Relaxed structures: Cr2Hf2C3

The amount of Sc in Cr2Hf2C3 was varied, by putting it in place of one Hf atom (3-fold site) in cells of 28 and 14 atoms. In each cell the atoms and the lattice relaxed.

Cr2Hf2C3 (R3m), spin-polarized, relaxed in r2SCAN (doubtful):
{"group": "R3m", "cell": {"a": 3.191, "c": 28.569}, "sites": [["C", "3a", 0, 0, 0.2398], ["C", "3a", 0, 0, 0.7553], ["C", "3a", 0, 0, 0.9916], ["Cr", "3a", 0, 0, 0.6245], ["Cr", "3a", 0, 0, 0.8824], ["Hf", "3a", 0, 0, 0.1327], ["Hf", "3a", 0, 0, 0.3736]]}

Sc substituting for Hf (3-fold site) in Cr2Hf2C3 (R3m), 12.5% Sc, spin-polarized, relaxed in PBEsol (doubtful):
{"group": "R3m", "cell": {"a": 6.286, "c": 27.612}, "sites": [["C", "3a", 0, 0, 0.0107], ["C", "3a", 0, 0, 0.2442], ["C", "3a", 0, 0, 0.7603], ["C", "9b", 0.0001, 0.5001, 0.0111], ["C", "9b", 0.0007, 0.5003, 0.7597], ["C", "9b", 0.0024, 0.5012, 0.2442], ["Cr", "3a", 0, 0, 0.1139], ["Cr", "3a", 0, 0, 0.3784], ["Cr", "9b", 0.0012, 0.5006, 0.113], ["Cr", "9b", 0.1674, 0.3348, 0.7122], ["Hf", "3a", 0, 0, 0.6283], ["Hf", "9b", 0.0008, 0.5004, 0.6275], ["Hf", "9b", 0.1673, 0.3346, 0.1989], ["Sc", "3a", 0, 0, 0.8642]]}

Sc substituting for Hf (3-fold site) in Cr2Hf2C3 (R3m), 12.5% Sc, spin-polarized, relaxed in r2SCAN (doubtful):
{"group": "R3m", "cell": {"a": 6.374, "c": 28.694}, "sites": [["C", "3a", 0, 0, 0.2404], ["C", "3a", 0, 0, 0.7551], ["C", "3a", 0, 0, 0.9919], ["C", "9b", 0.1668, 0.3337, 0.3251], ["C", "9b", 0.167, 0.3339, 0.5739], ["C", "9b", 0.1683, 0.3366, 0.0883], ["Cr", "3a", 0, 0, 0.6246], ["Cr", "3a", 0, 0, 0.8824], ["Cr", "9b", 0.0009, 0.5005, 0.6243], ["Cr", "9b", 0.167, 0.3341, 0.2164], ["Hf", "3a", 0, 0, 0.3728], ["Hf", "9b", 0.0017, 0.5008, 0.1317], ["Hf", "9b", 0.1671, 0.3343, 0.7069], ["Sc", "3a", 0, 0, 0.1332]]}

Sc substituting for Hf (3-fold site) in Cr2Hf2C3 (R3m), 25% Sc, spin-polarized, relaxed in PBEsol (doubtful):
14
Lattice="-1.5709 2.7209 0 1.5709 2.7209 0 0 -1.814 -18.4781" pbc="T T T"
C 0 3.628 -18.208
Cr 0 0 -17.249
C 0 1.814 -15.947
Cr 0 3.628 -15.357
Sc 0 1.814 -12.901
C 0 3.628 -11.669
Hf 0 0 -10.299
C 0 1.814 -8.919
Cr 0 3.628 -7.944
C 0 0 -6.643
Cr 0 1.814 -6.09
Hf 0 0 -3.762
C 0 1.814 -2.491
Hf 0 3.628 -1.105

Sc substituting for Hf (3-fold site) in Cr2Hf2C3 (R3m), 25% Sc, spin-polarized, relaxed in r2SCAN (doubtful):
14
Lattice="-1.5939 2.7607 0 1.5939 2.7607 0 0 -1.8404 -19.2025" pbc="T T T"
C 0 3.681 -18.995
Cr 0 0 -18.014
C 0 1.84 -16.585
Cr 0 3.681 -15.865
Sc 0 1.84 -13.351
C 0 3.681 -12.098
Hf 0 0 -10.746
C 0 1.84 -9.345
Cr 0 3.681 -8.359
C 0 0 -6.902
Cr 0 1.84 -6.204
Hf 0 0 -3.82
C 0 1.84 -2.561
Hf 0 3.681 -1.173
